Relaxed structures: InGa5Te4S2

The amount of I in InGa5Te4S2 was varied, by putting it in place of one Te atom (site 3 of 4) in cells of 36, 24 and 12 atoms. In each cell the atoms and the lattice relaxed.

InGa5Te4S2 (Cm), relaxed in rVV10:
{"group": "Cm", "cell": {"a": 17.194, "b": 4.074, "c": 10.405, "beta": 105.02}, "sites": [["Ga", "2a", 0.0502, 0.5, 0.107], ["Ga", "2a", 0.1436, 0, 0.4137], ["Ga", "2a", 0.2452, 0, 0.2805], ["Ga", "2a", 0.2584, 0.5, 0.7055], ["Ga", "2a", 0.419, 0, 0.9347], ["In", "2a", 0.3694, 0.5, 0.5736], ["S", "2a", 0.0605, 0.5, 0.3383], ["S", "2a", 0.3355, 0.5, 0.9311], ["Te", "2a", 0.1382, 0, 0.0381], ["Te", "2a", 0.1531, 0, 0.6765], ["Te", "2a", 0.3508, 0.5, 0.2915], ["Te", "2a", 0.4759, 0, 0.7095]]}

InGa5Te4S2 (Cm), relaxed in HSE06+D3(BJ):
{"group": "Cm", "cell": {"a": 16.714, "b": 3.937, "c": 10.121, "beta": 105.27}, "sites": [["Ga", "2a", 0.0502, 0.5, 0.1072], ["Ga", "2a", 0.1452, 0, 0.4148], ["Ga", "2a", 0.2477, 0, 0.2823], ["Ga", "2a", 0.2566, 0.5, 0.7024], ["Ga", "2a", 0.4175, 0, 0.9347], ["In", "2a", 0.368, 0.5, 0.5709], ["S", "2a", 0.0619, 0.5, 0.3399], ["S", "2a", 0.3339, 0.5, 0.9295], ["Te", "2a", 0.1393, 0, 0.0397], ["Te", "2a", 0.1511, 0, 0.6756], ["Te", "2a", 0.354, 0.5, 0.2912], ["Te", "2a", 0.4747, 0, 0.7118]]}

I substituting for Te (site 3 of 4) in InGa5Te4S2 (Cm), 8.33% I, relaxed in r2SCAN+D3(BJ):
36
Lattice="-3.1142 0 10.0672 -8.692 -5.9761 0.1276 8.692 -5.9761 -0.1276" pbc="T T T"
Ga 1.152 -9.963 0.673
S 2.544 -7.968 0.683
Ga 1.152 -5.973 0.673
S 2.544 -3.988 0.741
Ga 1.161 -1.992 0.689
S -6.148 -5.972 0.869
Te -0.443 -9.941 2.844
Te -0.443 -5.995 2.844
Ga 3.338 -7.968 2.88
Te -0.438 -1.992 2.857
Ga 3.252 -3.994 2.966
Ga -5.44 -5.966 3.094
Te 4.998 -5.953 3.248
Te -3.757 -7.968 3.384
Te -3.694 -4.007 3.376
In 1.084 -7.968 4.179
In 0.989 -4.004 4.197
In -7.703 -5.956 4.325
Ga 4.38 -6.01 5.813
Ga -4.312 -3.95 5.941
Ga -4.353 -7.968 5.962
S -3.217 -9.963 6.742
S -3.217 -5.973 6.742
S -3.175 -1.992 6.752
Te 0.466 -3.988 6.972
Te -8.226 -5.972 7.1
Ga 2.298 -5.877 7.111
Ga -6.459 -7.968 7.202
I 0.422 -7.968 7.2
Ga -6.394 -4.083 7.238
Ga -3.679 -9.943 9.019
Ga -3.679 -5.993 9.019
Ga -3.672 -1.992 9.03
Te 3.343 -5.975 9.541
Te -5.38 -7.968 9.634
Te -5.349 -3.985 9.668

I substituting for Te (site 3 of 4) in InGa5Te4S2 (Cm), 8.33% I, relaxed in rVV10:
36
Lattice="-2.9062 0 10.0927 -8.6592 -6.1336 -0.0415 8.6592 -6.1336 0.0415" pbc="T T T"
Ga 1.194 -10.239 0.677
S 2.611 -8.178 0.707
S -6.039 -6.133 0.699
Ga 1.194 -6.118 0.677
S 2.62 -4.09 0.741
Ga 1.206 -2.045 0.688
Te -0.442 -10.22 2.905
Ga 3.431 -8.178 2.932
Te -0.442 -6.136 2.905
Te -0.421 -2.045 2.916
Ga -5.356 -6.127 2.98
Ga 3.303 -4.096 3.022
Te -3.568 -4.118 3.248
Te -3.638 -8.178 3.286
Te 5.091 -6.104 3.289
In 1.101 -8.178 4.194
In -7.655 -6.123 4.266
In 1.005 -4.099 4.307
Ga -4.2 -8.178 5.929
Ga 4.534 -6.162 5.935
Ga -4.126 -4.061 5.893
S -3.006 -10.214 6.702
S -3.006 -6.142 6.702
S -2.95 -2.045 6.709
Te -8.165 -6.144 7.097
Te 0.494 -4.079 7.138
Ga -6.349 -8.178 7.218
I 0.451 -8.178 7.175
Ga -6.264 -4.218 7.227
Ga 2.395 -6.004 7.269
Ga -3.484 -10.209 9.024
Ga -3.484 -6.147 9.024
Ga -3.464 -2.045 9.029
Te -5.198 -8.178 9.691
Te -5.172 -4.083 9.713
Te 3.487 -6.139 9.755

I substituting for Te (site 3 of 4) in InGa5Te4S2 (Cm), 8.33% I, relaxed in HSE06+D3(BJ):
36
Lattice="-2.8923 0 9.9433 -8.3171 -5.8868 0.0504 8.3171 -5.8868 -0.0504" pbc="T T T"
Ga 1.208 -9.801 0.627
S 2.607 -7.849 0.63
Ga 1.208 -5.897 0.627
S 2.593 -3.931 0.708
Ga 1.215 -1.962 0.657
S -5.724 -5.881 0.758
Te -0.369 -9.759 2.763
Ga 3.275 -7.849 2.85
Te -0.369 -5.939 2.763
Te -0.376 -1.962 2.802
Ga -5.101 -5.868 3.001
Ga 3.216 -3.944 2.95
Te -3.438 -7.849 3.32
Te 4.949 -5.87 3.278
Te -3.368 -3.941 3.329
In -7.349 -5.84 4.237
In 0.968 -3.971 4.186
In 1.107 -7.849 4.261
Ga -4.17 -7.849 5.835
Ga 4.17 -5.94 5.77
Ga -4.148 -3.872 5.82
S -3.031 -9.825 6.618
S -3.031 -5.873 6.618
S -2.977 -1.962 6.656
Te 0.307 -3.939 6.913
Te -8.01 -5.872 6.964
Ga -6.25 -7.849 7.111
Ga 2.136 -5.8 7.123
Ga -6.181 -4.011 7.173
I 0.306 -7.849 7.273
Ga -3.447 -9.797 8.894
Ga -3.447 -5.901 8.894
Ga -3.45 -1.962 8.931
Te -5.159 -7.849 9.52
Te 3.193 -5.878 9.534
Te -5.124 -3.933 9.584

I substituting for Te (site 3 of 4) in InGa5Te4S2 (Cm), 12.5% I, relaxed in r2SCAN+D3(BJ):
24
Lattice="-0.001 -8.0655 0.0018 8.7085 -2.0155 -0.1072 -3.0949 4.0303 9.9753" pbc="T T T"
S 2.507 -8.065 0.715
Ga 1.154 -6.039 0.689
S 2.52 -4.036 0.726
Ga 1.156 -2.029 0.69
Te -0.449 -6.035 2.88
Ga 3.276 -4.029 2.934
Te -0.451 -2.033 2.876
Ga 3.371 -0.007 2.879
Te 4.993 -6.03 3.198
Te 5.006 -2.041 3.188
In 1.071 -0.004 4.068
In 1.022 -4.032 4.194
Ga 4.424 -6.075 5.782
Ga 4.42 -1.993 5.775
S 5.48 -4.037 6.57
S 5.515 0.002 6.566
Ga 2.319 -5.934 7.043
Te 0.469 -4.036 6.969
Ga 2.317 -2.126 7.05
I 0.445 0.009 6.991
Ga 5.036 0.001 8.845
Ga 5.028 -4.037 8.853
Te 3.364 -2.011 9.481
Te 3.358 2.009 9.476

I substituting for Te (site 3 of 4) in InGa5Te4S2 (Cm), 12.5% I, relaxed in rVV10:
24
Lattice="-0.0013 -8.2518 0.0045 8.6595 -2.0615 0.0522 -2.8945 4.1198 10.0447" pbc="T T T"
S 2.59 -8.25 0.712
Ga 1.193 -6.176 0.694
S 2.6 -4.133 0.728
Ga 1.199 -2.08 0.687
Te -0.435 -6.177 2.947
Te -0.43 -2.081 2.938
Ga 3.452 -0.007 2.919
Ga 3.329 -4.126 2.996
Te 5.093 -6.165 3.273
Te 5.104 -2.094 3.258
In 1.113 -0.003 4.161
In 1.038 -4.127 4.307
Ga 4.528 -6.216 5.92
Ga 4.531 -2.041 5.909
S 5.625 -4.13 6.732
S 5.661 0 6.725
Te 0.474 -4.124 7.137
I 0.46 -0.003 7.131
Ga 2.379 -6.066 7.239
Ga 2.387 -2.187 7.24
Ga 5.172 0 9.05
Ga 5.165 -4.131 9.062
Te 3.47 -2.058 9.729
Te 3.467 2.054 9.723

I substituting for Te (site 3 of 4) in InGa5Te4S2 (Cm), 12.5% I, relaxed in HSE06+D3(BJ):
24
Lattice="-0.0102 -7.8604 0.0185 8.2052 -1.954 -0.1924 -3.0138 3.9035 10.0264" pbc="T T T"
S 2.604 -7.868 0.465
Ga 1.212 -5.893 0.6
Ga 1.226 -1.984 0.631
S 2.613 -3.948 0.717
Ga 3.338 0.008 2.652
Te -0.34 -5.969 2.753
Te -0.292 -1.899 2.803
Ga 3.222 -3.956 2.956
Te 4.94 -5.89 3.338
Te 4.9 -1.989 3.329
In 0.956 -3.964 4.173
In 1.253 0.033 4.2
Ga 3.883 -5.988 5.735
Ga 3.875 -1.889 5.73
S 4.925 -3.931 6.55
S 5.05 -0.015 6.603
Te 0.048 -3.942 6.844
Ga 1.868 -5.82 7.126
Ga 1.858 -2.055 7.108
I 0.046 -0.006 7.17
Ga 4.582 -3.928 8.825
Ga 4.585 -0.024 8.868
Te 2.895 -1.976 9.527
Te 2.928 1.961 9.526

I substituting for Te (site 3 of 4) in InGa5Te4S2 (Cm), 25% I, relaxed in r2SCAN+D3(BJ):
12
Lattice="0 -3.9589 0 -9.0269 1.9795 0.1293 3.2182 0 -9.7674" pbc="T T T"
S -3.42 -1.979 -8.855
Ga -4.821 0 -8.842
Ga -2.429 -1.979 -6.758
Te -0.708 0 -6.695
Te -6.283 0 -6.591
In -4.654 -1.979 -5.391
Ga -0.939 0 -4.027
S 0.19 -1.979 -3.237
Ga -3.322 0 -3.151
I -5.522 -1.979 -2.634
Ga -0.607 -1.979 -1.033
Te -2.336 0 -0.615

I substituting for Te (site 3 of 4) in InGa5Te4S2 (Cm), 25% I, relaxed in rVV10:
12
Lattice="0 -4.0857 0 -8.942 2.0428 -0.0466 2.9956 0 -9.9052" pbc="T T T"
Ga -4.888 0 -9.168
S -3.459 -2.043 -9.149
Ga -2.487 -2.043 -6.995
Te -6.417 0 -6.863
Te -0.752 0 -6.887
In -4.795 -2.043 -5.65
Ga -1.01 0 -4.14
S 0.142 -2.043 -3.326
Ga -3.43 0 -3.115
I -5.662 -2.043 -2.806
Ga -0.598 -2.043 -1.067
Te -2.323 0 -0.546
